Relaxed structures: B3Si

In B3Si, one B atom in 48 (site 4 of 4) was replaced by Zn or Hg. All runs used one cell of 64 atoms, in which the atoms and the lattice relaxed.

B3Si (C2/m), relaxed in r2SCAN:
{"group": "C2/m", "cell": {"a": 10.415, "b": 12.554, "c": 6.206, "beta": 126.57}, "sites": [["B", "8j", 0.075, 0.2516, 0.4804], ["B", "8j", 0.0751, 0.2484, 0.1698], ["B", "8j", 0.1393, 0.1374, 0.392], ["B", "8j", 0.1393, 0.3626, 0.3866], ["B", "8j", 0.25, 0.3244, 0.7235], ["B", "8j", 0.25, 0.1809, 0.7286], ["Si", "4i", 0.0186, 0.5, 0.2048], ["Si", "4i", 0.0186, 0, 0.3324], ["Si", "8j", 0.25, 0.4045, 0.9974]]}

B3Si (C2/m), relaxed in PBEsol:
{"group": "C2/m", "cell": {"a": 10.373, "b": 12.535, "c": 6.199, "beta": 126.7}, "sites": [["B", "8j", 0.0745, 0.2515, 0.4789], ["B", "8j", 0.0745, 0.2485, 0.1701], ["B", "8j", 0.139, 0.1374, 0.3915], ["B", "8j", 0.139, 0.3625, 0.3866], ["B", "8j", 0.25, 0.3241, 0.7234], ["B", "8j", 0.25, 0.1808, 0.7279], ["Si", "4i", 0.0182, 0.5, 0.2049], ["Si", "4i", 0.0182, 0, 0.3316], ["Si", "8j", 0.25, 0.4042, 0.9977]]}

B3Si (C2/m), relaxed in r2SCAN+D4:
{"group": "C2/m", "cell": {"a": 10.382, "b": 12.522, "c": 6.19, "beta": 126.59}, "sites": [["B", "8j", 0.0749, 0.2516, 0.48], ["B", "8j", 0.0749, 0.2484, 0.1697], ["B", "8j", 0.1391, 0.1373, 0.3916], ["B", "8j", 0.1391, 0.3627, 0.3866], ["B", "8j", 0.25, 0.3244, 0.7237], ["B", "8j", 0.25, 0.1807, 0.7287], ["Si", "4i", 0.0181, 0.5, 0.2047], ["Si", "4i", 0.0182, 0, 0.3316], ["Si", "8j", 0.25, 0.4046, 0.9974]]}

Zn substituting for B (site 4 of 4) in B3Si (C2/m), 1 in 48, spin-polarized, relaxed in r2SCAN:
64
Lattice="4.227 6.2904 -3.1581 -4.2188 6.2858 3.16 8.3641 0.0064 6.2091" pbc="T T T"
B 4.183 5.39 -1.414
B 4.166 7.298 -1.369
B 2.753 6.319 -0.997
Zn 6.024 6.358 -0.926
Si 2.27 3.147 -0.47
Si -0.014 1.928 0.046
Si 0.063 4.32 -0.034
B 3.261 4.861 -0.012
B 3.229 7.714 0.043
Si -0.016 10.655 0.02
B 5.062 4.806 0.075
B 5.016 7.797 0.123
Si 2.246 9.461 0.393
B 2.715 6.259 0.966
B 5.584 6.263 1.109
B 4.139 5.33 1.437
B 4.137 7.163 1.479
B 0.06 7.153 1.619
B 8.365 7.155 1.643
B 0.053 5.326 1.663
B 8.363 5.368 1.675
B -1.413 6.259 2.037
B 1.472 6.252 2.14
B 9.85 6.273 2.087
B 6.896 6.274 2.179
Si 6.442 9.448 2.744
Si 1.92 9.456 2.73
B -0.897 4.828 3.038
B -0.876 7.733 2.984
B 9.313 7.709 3.037
Si 4.152 1.94 3.075
Si 4.119 4.337 3.133
B 0.943 4.868 3.115
B 7.454 4.872 3.107
B 9.307 4.879 3.071
B 0.957 7.697 3.06
B 7.459 7.708 3.075
Si 4.161 10.643 3.108
Si 4.127 8.229 3.168
Si 6.427 3.15 3.504
Si 1.883 3.152 3.601
B -1.361 6.304 3.772
B 9.859 6.311 4.023
B 1.447 6.312 4.097
B 6.92 6.313 4.08
B -0.035 5.411 4.499
B 8.401 5.421 4.493
B -0.03 7.243 4.459
B 8.404 7.228 4.461
B 4.151 5.417 4.835
B 4.152 7.226 4.869
B 2.691 6.309 5.299
B 5.632 6.31 5.262
Si 6.107 3.147 5.816
Si 8.429 8.253 6.146
B 5.089 4.869 6.226
B 3.239 4.878 6.256
B 3.233 7.704 6.287
B 5.086 7.708 6.261
Si 6.107 9.437 6.589
B 2.692 6.27 7.237
B 5.637 6.27 7.167
B 4.175 5.362 7.657
B 4.174 7.155 7.689

Zn substituting for B (site 4 of 4) in B3Si (C2/m), 1 in 48, spin-polarized, relaxed in PBEsol:
64
Lattice="4.2022 6.2726 -3.1596 -4.2043 6.2766 3.1646 8.3093 0.0011 6.1938" pbc="T T T"
B 4.155 5.375 -1.406
B 4.136 7.275 -1.363
B 2.727 6.299 -0.986
Zn 6.007 6.34 -0.922
Si 2.25 3.132 -0.473
Si -0.011 1.914 0.046
Si 0.06 4.312 -0.037
B 3.229 4.844 -0.008
B 3.194 7.696 0.045
Si -0.02 10.643 0.026
B 5.024 4.794 0.08
B 4.977 7.772 0.124
Si 2.223 9.445 0.395
B 2.683 6.242 0.952
B 5.539 6.247 1.101
B 4.101 5.316 1.437
B 4.097 7.144 1.476
B 0.056 7.139 1.62
B 8.309 7.135 1.635
B 0.049 5.317 1.661
B 8.307 5.353 1.664
B -1.412 6.248 2.04
B 1.461 6.239 2.147
B 9.792 6.254 2.077
B 6.849 6.257 2.174
Si 1.899 9.443 2.734
Si 6.386 9.421 2.749
B -0.899 4.823 3.032
B -0.88 7.716 2.98
B 9.255 7.688 3.024
Si 4.119 1.92 3.064
Si 4.085 4.323 3.134
B 0.936 4.854 3.109
B 7.403 4.855 3.094
B 9.25 4.86 3.054
B 0.95 7.682 3.057
B 7.407 7.688 3.065
Si 4.128 10.631 3.096
Si 4.091 8.21 3.162
Si 6.378 3.136 3.486
Si 1.871 3.14 3.604
B -1.377 6.292 3.772
B 9.802 6.291 3.997
B 1.435 6.295 4.084
B 6.87 6.293 4.067
B 8.353 7.205 4.447
B -0.044 5.4 4.486
B 8.351 5.402 4.476
B -0.04 7.224 4.451
B 4.114 5.402 4.832
B 4.114 7.206 4.861
B 2.659 6.293 5.3
B 5.593 6.294 5.255
Si 6.069 3.139 5.805
Si 8.364 8.229 6.134
B 3.206 4.865 6.25
B 5.05 4.855 6.217
B 5.046 7.691 6.248
B 3.199 7.689 6.277
Si 6.066 9.416 6.571
B 5.595 6.257 7.148
B 2.659 6.257 7.223
B 4.14 5.353 7.646
B 4.139 7.14 7.675

Zn substituting for B (site 4 of 4) in B3Si (C2/m), 1 in 48, spin-polarized, relaxed in r2SCAN+D4:
64
Lattice="4.2093 6.2689 -3.15 -4.2108 6.2727 3.1555 8.3353 0.0017 6.1921" pbc="T T T"
B 4.168 5.368 -1.41
B 4.15 7.274 -1.366
B 2.74 6.296 -0.993
Zn 6.007 6.335 -0.919
Si 2.255 3.134 -0.467
Si -0.016 1.921 0.045
Si 0.059 4.305 -0.034
B 3.246 4.841 -0.01
B 3.212 7.691 0.042
Si -0.024 10.627 0.022
B 5.044 4.786 0.079
B 4.997 7.774 0.123
Si 2.229 9.431 0.393
B 2.7 6.238 0.965
B 5.562 6.242 1.109
B 4.122 5.31 1.437
B 4.118 7.142 1.477
B 0.054 7.136 1.616
B 8.332 7.131 1.638
B 0.048 5.31 1.657
B 8.331 5.346 1.669
B -1.414 6.243 2.031
B 1.462 6.236 2.137
B 9.814 6.25 2.082
B 6.869 6.252 2.177
Si 1.909 9.43 2.73
Si 6.408 9.417 2.744
B -0.901 4.814 3.029
B -0.882 7.716 2.979
B 9.279 7.684 3.03
Si 4.134 1.932 3.066
Si 4.101 4.32 3.129
B 0.935 4.851 3.107
B 7.425 4.851 3.099
B 9.275 4.857 3.062
B 0.948 7.678 3.056
B 7.428 7.685 3.069
Si 4.141 10.613 3.103
Si 4.106 8.207 3.16
Si 6.398 3.134 3.492
Si 1.878 3.143 3.597
B -1.366 6.288 3.761
B 9.825 6.288 4.012
B 1.434 6.294 4.088
B 6.893 6.291 4.071
B -0.043 5.394 4.49
B 8.371 5.4 4.483
B -0.04 7.225 4.453
B 8.372 7.204 4.452
B 4.129 5.4 4.823
B 4.13 7.208 4.855
B 5.607 6.292 5.248
B 2.674 6.292 5.288
Si 6.086 3.138 5.804
Si 8.389 8.228 6.131
B 3.219 4.862 6.242
B 5.067 4.852 6.211
B 5.064 7.689 6.244
B 3.213 7.687 6.272
Si 6.083 9.411 6.574
B 5.612 6.253 7.147
B 2.675 6.254 7.22
B 4.155 5.346 7.64
B 4.154 7.137 7.672

Hg substituting for B (site 4 of 4) in B3Si (C2/m), 1 in 48, relaxed in r2SCAN:
64
Lattice="4.2894 6.2805 -3.2 -4.2966 6.2866 3.2029 8.4068 -0.0033 6.1631" pbc="T T T"
B 4.141 5.35 -1.425
B 4.089 7.359 -1.373
B 2.75 6.315 -1.009
Hg 6.166 6.42 -0.982
Si 2.31 3.118 -0.491
Si 0.103 4.31 -0.051
B 3.255 4.844 -0.007
Si -0.055 1.935 0.052
B 5.03 4.754 0.098
B 3.181 7.711 0.06
B 4.932 7.86 0.151
Si 2.253 9.498 0.387
B 2.703 6.241 0.955
B 5.554 6.247 1.158
B 4.119 5.308 1.444
B 4.111 7.155 1.494
B 0.053 5.314 1.642
B 8.413 5.351 1.604
B 0.067 7.143 1.593
B 8.418 7.131 1.57
B -1.411 6.257 2.024
B 9.921 6.251 2.006
B 1.474 6.238 2.111
B 6.934 6.259 2.143
Si 6.491 9.432 2.712
Si 1.897 9.477 2.737
Si 4.173 1.903 3.022
B -0.883 4.823 3.022
B 9.362 4.859 3
B -0.847 7.734 2.957
B 0.988 7.687 3.023
B 7.514 7.693 3.018
B 9.371 7.69 2.96
Si 4.116 4.298 3.132
B 0.963 4.863 3.086
B 7.505 4.853 3.052
Si 4.188 10.647 3.054
Si 4.106 8.225 3.173
Si 6.471 3.135 3.462
Si 1.844 3.147 3.616
B -1.319 6.306 3.742
B 9.915 6.291 3.949
B 6.968 6.298 4.048
B 1.476 6.304 4.064
B 8.462 5.401 4.432
B 0.019 7.243 4.421
B 8.468 7.215 4.396
B 0.008 5.403 4.463
B 4.156 5.398 4.829
B 4.155 7.214 4.868
B 5.648 6.298 5.242
B 2.699 6.295 5.284
Si 6.117 3.136 5.779
Si 8.503 8.235 6.086
B 5.097 4.854 6.218
Si 8.355 10.638 6.196
B 3.238 4.867 6.253
B 3.222 7.691 6.288
B 5.085 7.694 6.258
Si 6.103 9.429 6.563
B 2.666 6.255 7.24
B 5.645 6.258 7.157
B 4.17 5.352 7.66
B 4.164 7.137 7.694

Hg substituting for B (site 4 of 4) in B3Si (C2/m), 1 in 48, relaxed in PBEsol:
64
Lattice="4.2645 6.2656 -3.1983 -4.2701 6.2693 3.1989 8.3598 -0.0034 6.1621" pbc="T T T"
B 4.124 5.344 -1.421
B 4.075 7.325 -1.371
B 2.728 6.296 -0.999
Hg 6.15 6.393 -0.962
Si 2.288 3.106 -0.498
Si 0.095 4.301 -0.057
B 3.231 4.831 -0.01
Si -0.05 1.92 0.05
B 5.001 4.743 0.104
B 3.159 7.693 0.056
B 4.908 7.832 0.153
Si 2.237 9.478 0.393
B 2.68 6.226 0.941
B 5.52 6.236 1.16
B 4.088 5.299 1.445
B 4.078 7.139 1.491
B 0.058 5.302 1.638
B 8.364 5.342 1.606
B 0.073 7.126 1.592
B 8.369 7.117 1.576
B -1.402 6.241 2.019
B 9.869 6.238 2.01
B 1.471 6.222 2.119
B 6.893 6.246 2.151
Si 6.445 9.407 2.731
Si 1.893 9.456 2.739
Si 4.147 1.89 3.023
B -0.877 4.808 3.013
B 9.312 4.846 2.997
B -0.842 7.713 2.951
B 0.988 7.668 3.021
B 7.472 7.675 3.021
B 9.322 7.672 2.961
Si 4.162 10.63 3.048
Si 4.093 4.29 3.135
B 0.962 4.846 3.081
B 7.463 4.841 3.051
Si 4.091 8.206 3.17
Si 6.428 3.129 3.455
Si 1.842 3.133 3.629
B -1.316 6.287 3.733
B 9.866 6.274 3.94
B 6.927 6.282 4.044
B 1.474 6.284 4.055
B 8.418 5.387 4.426
B 0.018 7.22 4.415
B 8.424 7.195 4.395
B 0.008 5.385 4.454
B 4.133 5.383 4.831
B 4.133 7.193 4.864
B 5.622 6.28 5.243
B 2.681 6.278 5.287
Si 6.087 3.129 5.775
Si 8.451 8.214 6.084
B 5.069 4.841 6.217
Si 8.309 10.62 6.192
B 3.217 4.853 6.251
B 3.205 7.674 6.28
B 5.06 7.674 6.25
Si 6.078 9.404 6.546
B 5.617 6.243 7.146
B 2.649 6.242 7.23
B 4.148 5.342 7.653
B 4.145 7.122 7.683

Hg substituting for B (site 4 of 4) in B3Si (C2/m), 1 in 48, relaxed in r2SCAN+D4:
64
Lattice="4.2749 6.2625 -3.1925 -4.282 6.2684 3.1953 8.3773 -0.0033 6.1474" pbc="T T T"
B 4.13 5.331 -1.424
B 4.078 7.337 -1.372
B 2.742 6.295 -1.007
Hg 6.15 6.4 -0.976
Si 2.297 3.107 -0.491
Si 0.097 4.297 -0.052
B 3.243 4.828 -0.007
Si -0.055 1.929 0.051
B 5.014 4.736 0.102
B 3.168 7.69 0.058
B 4.915 7.839 0.151
Si 2.239 9.472 0.391
B 2.693 6.224 0.95
B 5.534 6.23 1.159
B 4.103 5.292 1.444
B 4.095 7.137 1.493
B 0.053 5.298 1.634
B 8.385 5.334 1.597
B 0.068 7.126 1.587
B 8.388 7.112 1.565
B -1.406 6.239 2.016
B 9.888 6.233 2.002
B 1.468 6.22 2.107
B 6.91 6.241 2.139
Si 1.896 9.45 2.733
Si 6.464 9.406 2.713
B -0.845 7.713 2.949
Si 4.161 1.899 3.014
B -0.882 4.806 3.01
B 7.478 4.837 3.043
B 9.331 4.843 2.991
B 0.986 7.667 3.017
B 7.486 7.674 3.011
B 9.34 7.671 2.954
Si 4.177 10.612 3.048
Si 4.104 4.285 3.126
B 0.96 4.846 3.076
Si 4.096 8.204 3.165
Si 6.446 3.126 3.449
Si 1.841 3.136 3.611
B -1.316 6.285 3.729
B 9.88 6.273 3.938
B 6.943 6.281 4.038
B 1.47 6.284 4.054
B 8.433 5.384 4.421
B 0.016 7.222 4.412
B 8.438 7.197 4.387
B 0.006 5.382 4.452
B 4.141 5.381 4.817
B 4.141 7.196 4.853
B 5.63 6.28 5.229
B 2.689 6.278 5.272
Si 6.096 3.127 5.765
Si 8.469 8.213 6.069
B 5.078 4.839 6.205
B 3.223 4.851 6.239
B 5.069 7.674 6.24
Si 8.326 10.606 6.177
B 3.21 7.673 6.27
Si 6.087 9.403 6.541
B 5.625 6.241 7.137
B 2.654 6.239 7.22
B 4.153 5.337 7.643
B 4.15 7.119 7.675
